Relaxed structures: BaTiO3

In BaTiO3, one O atom in 21 was replaced by N or F. All runs used one cell of 35 atoms, in which the atoms and the lattice relaxed.

N substituting for O in BaTiO3 (R3m), 1 in 21, spin-polarized, relaxed in r2SCAN:
35
Lattice="-0.0224 -0.1343 7.0039 5.6083 6.608 2.1905 -2.825 8.382 -2.483" pbc="T T T"
O 1.41 12.534 -0.326
Ba 2.787 14.946 -0.278
O -0.003 5.083 -0.215
O -1.377 7.501 -0.239
Ba -0.019 9.969 -0.178
Ti 2.775 8.202 1.097
Ti -0.001 3.232 1.176
O 4.182 9.107 2.03
O 2.761 6.697 2.142
O -1.497 9.136 2.088
O 1.333 9.15 2.082
Ba 2.777 11.559 2.106
O 0.017 1.707 2.152
O -1.4 4.111 2.152
O 1.396 4.136 2.162
Ba -0.024 6.576 2.218
Ti 2.791 14.803 3.277
Ti -0.027 9.854 3.4
Ti 2.771 4.871 3.487
O 2.805 13.267 4.288
O -0.032 8.334 4.405
O 1.354 10.761 4.374
O 2.789 3.342 4.475
O -1.418 5.764 4.469
O 1.398 5.75 4.471
O 4.192 5.767 4.495
Ba 2.784 8.237 4.501
Ba -0.03 3.225 4.591
Ti 2.759 11.499 5.688
Ti -0.033 6.468 5.788
O 2.749 9.987 6.688
O 1.387 2.385 6.848
O 1.398 7.367 6.769
N 4.176 7.368 6.779
Ba 2.783 4.802 6.921

N substituting for O in BaTiO3 (R3m), 1 in 21, spin-polarized, relaxed in PBEsol:
35
Lattice="-0.0193 -0.0947 6.9361 5.5826 6.5415 2.2079 -2.8094 8.2663 -2.4149" pbc="T T T"
O -0.001 5.001 -0.17
O -1.365 7.413 -0.189
O 1.402 12.383 -0.245
Ba 2.778 14.767 -0.198
Ba -0.016 9.854 -0.13
Ti 2.776 8.119 1.098
Ti 0.004 3.205 1.167
O -1.483 9.045 2.126
O 4.169 9.013 2.068
O 1.324 9.055 2.117
Ba 2.767 11.443 2.146
O 0.018 1.672 2.157
O -1.4 4.073 2.161
O 1.391 4.097 2.171
Ba -0.022 6.517 2.224
O 2.752 6.609 2.165
Ti 2.767 14.669 3.319
Ti -0.018 9.763 3.401
Ti 2.76 4.837 3.461
O 2.794 13.117 4.333
O -0.028 8.234 4.421
O 1.354 10.657 4.402
O 2.778 3.302 4.47
O -1.405 5.716 4.462
O 1.395 5.707 4.462
O 4.175 5.723 4.487
Ba 2.773 8.165 4.491
Ba -0.025 3.219 4.561
Ti 2.753 11.394 5.68
Ti -0.034 6.434 5.751
O 1.403 7.318 6.745
O 2.74 9.877 6.699
O 1.376 2.396 6.806
N 4.16 7.32 6.758
Ba 2.773 4.789 6.876

F substituting for O in BaTiO3 (R3m), 1 in 21, relaxed in r2SCAN:
35
Lattice="-0.0419 0.0247 6.9409 5.6389 6.5111 2.3028 -2.8608 8.1622 -2.2676" pbc="T T T"
O -0.017 4.89 -0.026
O -1.454 7.353 -0.006
Ba -0.045 9.809 -0.008
O 1.372 12.236 -0.003
Ti -2.747 8.102 1.052
Ti -0.056 3.292 1.156
Ti 2.667 8.214 1.246
O -0.025 1.629 2.286
O -1.444 4.085 2.285
O 1.389 4.082 2.276
Ba -0.04 6.514 2.304
O 2.803 6.54 2.265
O -1.49 8.987 2.305
O 1.373 8.971 2.295
O 4.199 8.954 2.264
Ba 2.778 11.416 2.301
Ti 2.827 4.869 3.421
Ti -0.127 9.833 3.532
Ba -0.045 3.279 4.6
O 2.797 3.281 4.576
O -1.466 5.734 4.614
O 1.361 5.728 4.606
O 4.216 5.723 4.592
O -0.062 8.177 4.613
Ba 2.779 8.167 4.621
O 1.342 10.617 4.613
O 2.754 13.072 4.609
Ti 0.002 6.505 5.713
Ti 2.751 11.43 5.779
O 1.381 2.457 6.888
Ba 2.781 4.905 6.904
O 1.364 7.365 6.921
F 4.187 7.35 6.9
O 2.761 9.798 6.918
Ba 5.595 6.533 9.186

F substituting for O in BaTiO3 (R3m), 1 in 21, relaxed in PBEsol:
35
Lattice="-0.036 0.0225 6.8957 5.6061 6.4728 2.2904 -2.8387 8.1102 -2.2576" pbc="T T T"
O -0.015 4.862 -0.029
O -1.432 7.303 -0.015
Ba -0.037 9.751 -0.012
O 1.37 12.159 -0.005
Ti -2.725 8.052 1.047
Ti -0.042 3.263 1.142
Ti 2.66 8.167 1.233
O 4.177 8.899 2.25
O -0.025 1.618 2.273
O 1.382 4.055 2.261
Ba -0.033 6.47 2.288
O 2.791 6.498 2.25
O -1.475 8.929 2.287
O 1.362 8.919 2.284
Ba 2.768 11.347 2.283
Ti 2.811 4.846 3.403
Ti -0.11 9.769 3.499
Ba -0.036 3.263 4.569
O 2.781 3.256 4.552
O -1.451 5.695 4.579
O 1.365 5.689 4.569
O 4.193 5.687 4.563
O -0.054 8.124 4.581
Ba 2.767 8.118 4.587
O 1.34 10.55 4.581
O 4.169 10.534 4.562
O 2.745 12.991 4.578
Ti 0.008 6.47 5.683
Ti 2.749 11.359 5.736
O 1.368 2.444 6.852
Ba 2.769 4.869 6.862
O 1.365 7.316 6.873
F 4.168 7.304 6.856
O 2.753 9.731 6.873
Ba 2.732 14.599 6.874
